Relaxed structures: Nb2Cu

In Nb2Cu, every Cu atom was replaced by Co, Ni or Ag. Each began in the structure of Nb2Cu, and the atoms and the lattice relaxed within its symmetry.

Nb2Cu (Fmmm), relaxed in PBEsol:
{"group": "Fmmm", "cell": {"a": 3.46, "b": 4.121, "c": 13.045}, "sites": [["Cu", "4a", 0, 0, 0], ["Nb", "8i", 0, 0, 0.342]]}

Nb2Cu (Fmmm), relaxed in r2SCAN:
{"group": "Fmmm", "cell": {"a": 3.52, "b": 4.151, "c": 13.045}, "sites": [["Cu", "4a", 0, 0, 0], ["Nb", "8i", 0, 0, 0.3424]]}

Nb2Cu (Fmmm), relaxed in HSE06:
{"group": "Fmmm", "cell": {"a": 3.482, "b": 4.224, "c": 13.048}, "sites": [["Cu", "4a", 0, 0, 0], ["Nb", "8i", 0, 0, 0.3383]]}

Nb2Co (Fmmm), spin-polarized, relaxed in PBEsol:
{"group": "Fmmm", "cell": {"a": 3.601, "b": 4.207, "c": 11.908}, "sites": [["Co", "4a", 0, 0, 0], ["Nb", "8i", 0, 0, 0.3502]]}

Nb2Ni (Fmmm), relaxed in PBEsol:
{"group": "Fmmm", "cell": {"a": 3.526, "b": 4.166, "c": 12.306}, "sites": [["Nb", "8i", 0, 0, 0.3454], ["Ni", "4a", 0, 0, 0]]}

Nb2Ag (Fmmm), relaxed in PBEsol:
{"group": "Fmmm", "cell": {"a": 3.405, "b": 4.301, "c": 14.008}, "sites": [["Ag", "4a", 0, 0, 0], ["Nb", "8i", 0, 0, 0.3322]]}

Nb2Ag (Fmmm), relaxed in r2SCAN:
{"group": "Fmmm", "cell": {"a": 3.45, "b": 4.352, "c": 14.094}, "sites": [["Ag", "4a", 0, 0, 0], ["Nb", "8i", 0, 0, 0.3312]]}

Nb2Ag (Fmmm), relaxed in HSE06:
{"group": "Fmmm", "cell": {"a": 3.426, "b": 4.367, "c": 14.132}, "sites": [["Ag", "4a", 0, 0, 0], ["Nb", "8i", 0, 0, 0.3296]]}

Nb2Ag (Fmmm), held on the lattice of Nb2Cu, relaxed in PBEsol:
{"group": "Fmmm", "cell": {"a": 3.46, "b": 4.12, "c": 13.048}, "sites": [["Ag", "4a", 0, 0, 0], ["Nb", "8i", 0, 0, 0.3342]]}

Nb2Ag (Fmmm), held on the lattice of Nb2Cu, relaxed in r2SCAN:
{"group": "Fmmm", "cell": {"a": 3.518, "b": 4.15, "c": 13.051}, "sites": [["Ag", "4a", 0, 0, 0], ["Nb", "8i", 0, 0, 0.3341]]}

Nb2Ag (Fmmm), held on the lattice of Nb2Cu, relaxed in HSE06:
{"group": "Fmmm", "cell": {"a": 3.442, "b": 4.183, "c": 13.256}, "sites": [["Ag", "4a", 0, 0, 0], ["Nb", "8i", 0, 0, 0.3326]]}
